Relaxed structures: SnGeBi4Te8

In a sheet of SnGeBi4Te8, every Te atom was replaced by S or Se. Each began in the structure of SnGeBi4Te8, and the atoms and the in-plane lattice relaxed within its symmetry.

A sheet of SnGeBi4S8, relaxed in PBEsol (Quantum ESPRESSO):
14
Lattice="0 -6.902 0 3.9723 0 0 0 0 22.7541" pbc="T T F"
S 0 -6.875 6.496
S 1.986 -3.5 6.46
Bi 1.986 -5.743 7.934
Bi 0 -2.325 7.912
S 0 -4.52 9.831
S 1.986 -1.244 9.774
Ge 1.986 -3.451 11.377
Sn 0 0 11.377
S 0 -2.382 12.923
S 1.986 -5.658 12.98
Bi 0 -4.577 14.842
Bi 1.986 -1.159 14.82
S 1.986 -3.402 16.294
S 0 -0.027 16.258

A sheet of SnGeBi4Se8, relaxed in PBEsol (Quantum ESPRESSO):
14
Lattice="0 -7.1111 0 4.0955 0 0 0 0 23.2531" pbc="T T F"
Se 2.048 -3.603 6.443
Se 0 -7.083 6.484
Bi 2.048 -5.917 8.049
Bi 0 -2.39 8.005
Se 0 -4.661 10.012
Se 2.048 -1.272 9.95
Ge 2.048 -3.556 11.627
Sn 0 0 11.627
Se 0 -2.45 13.241
Se 2.048 -5.839 13.303
Bi 0 -4.721 15.248
Bi 2.048 -1.194 15.204
Se 2.048 -3.508 16.81
Se 0 -0.029 16.769
